Relaxed structures: SnSi3CGe3

One point defect at a time was put into SnSi3CGe3: C-on-Si antisite (site 1 of 3); Ge vacancy (site 2 of 3); Ge-on-Sn antisite. The perfect cell has 32 atoms. Its lattice was held, and the atoms relaxed.

SnSi3CGe3 (P3m1), relaxed in PBEsol (VASP):
{"group": "P3m1", "cell": {"a": 3.805, "c": 12.633}, "sites": [["C", "1c", "2/3", "1/3", 0.5168], ["Ge", "1a", 0, 0, 0.253], ["Ge", "1a", 0, 0, 0.7392], ["Ge", "1c", "2/3", "1/3", 0.9959], ["Si", "1a", 0, 0, 0.9284], ["Si", "1c", "2/3", "1/3", 0.1861], ["Si", "1c", "2/3", "1/3", 0.6681], ["Sn", "1a", 0, 0, 0.4625]]}

A neutral C-on-Si antisite (site 1 of 3) in SnSi3CGe3 (P3m1), 32-atom cell, relaxed in PBEsol (VASP):
{"group": "P3m1", "cell": {"a": 7.609, "c": 12.633}, "sites": [["C", "1a", 0, 0, 0.1866], ["C", "1a", 0, 0, 0.5179], ["C", "3d", 0.0022, 0.5011, 0.5154], ["Ge", "1a", 0, 0, 0.0195], ["Ge", "1c", "2/3", "1/3", 0.2526], ["Ge", "1c", "2/3", "1/3", 0.7371], ["Ge", "3d", 0.1497, 0.2993, 0.2437], ["Ge", "3d", 0.1652, 0.3305, 0.7425], ["Ge", "3d", 0.5006, 0.0011, 0.9957], ["Si", "1a", 0, 0, 0.6682], ["Si", "1c", "2/3", "1/3", 0.9265], ["Si", "3d", 0.0023, 0.5011, 0.6678], ["Si", "3d", 0.1632, 0.3264, 0.9342], ["Si", "3d", 0.5003, 0.0007, 0.1857], ["Sn", "1c", "2/3", "1/3", 0.4623], ["Sn", "3d", 0.1645, 0.329, 0.4581]]}

A neutral Ge vacancy (site 2 of 3) in SnSi3CGe3 (P3m1), 32-atom cell, relaxed in PBEsol (VASP):
{"group": "P3m1", "cell": {"a": 7.609, "c": 12.633}, "sites": [["C", "1a", 0, 0, 0.517], ["C", "3d", 0.5004, 0.0009, 0.5182], ["Ge", "1c", "2/3", "1/3", 0.2518], ["Ge", "1c", "2/3", "1/3", 0.7428], ["Ge", "3d", 0.004, 0.502, 0.996], ["Ge", "3d", 0.1597, 0.3194, 0.2465], ["Ge", "3d", 0.1662, 0.3324, 0.7465], ["Si", "1a", 0, 0, 0.1535], ["Si", "1a", 0, 0, 0.6668], ["Si", "1c", "2/3", "1/3", 0.9323], ["Si", "3d", 0.0004, 0.5002, 0.6689], ["Si", "3d", 0.0017, 0.5008, 0.1864], ["Si", "3d", 0.1492, 0.2984, 0.9372], ["Sn", "1c", "2/3", "1/3", 0.4616], ["Sn", "3d", 0.1658, 0.3316, 0.4597]]}

A neutral Ge-on-Sn antisite in SnSi3CGe3 (P3m1), 32-atom cell, relaxed in PBEsol (VASP):
{"group": "P3m1", "cell": {"a": 7.609, "c": 12.633}, "sites": [["C", "1b", "1/3", "2/3", 0.5171], ["C", "3d", 0.3155, 0.1577, 0.5139], ["Ge", "1a", 0, 0, 0.2646], ["Ge", "1a", 0, 0, 0.4651], ["Ge", "1a", 0, 0, 0.7404], ["Ge", "1b", "1/3", "2/3", 0.9941], ["Ge", "3d", 0.0003, 0.5001, 0.2524], ["Ge", "3d", 0.3322, 0.1661, 0.9976], ["Ge", "3d", 0.5012, 0.0024, 0.7377], ["Si", "1a", 0, 0, 0.9289], ["Si", "1b", "1/3", "2/3", 0.1849], ["Si", "1b", "1/3", "2/3", 0.6683], ["Si", "3d", 0.3291, 0.1646, 0.1888], ["Si", "3d", 0.3293, 0.1646, 0.6655], ["Si", "3d", 0.5008, 0.0016, 0.9281], ["Sn", "3d", 0.003, 0.5015, 0.4616]]}
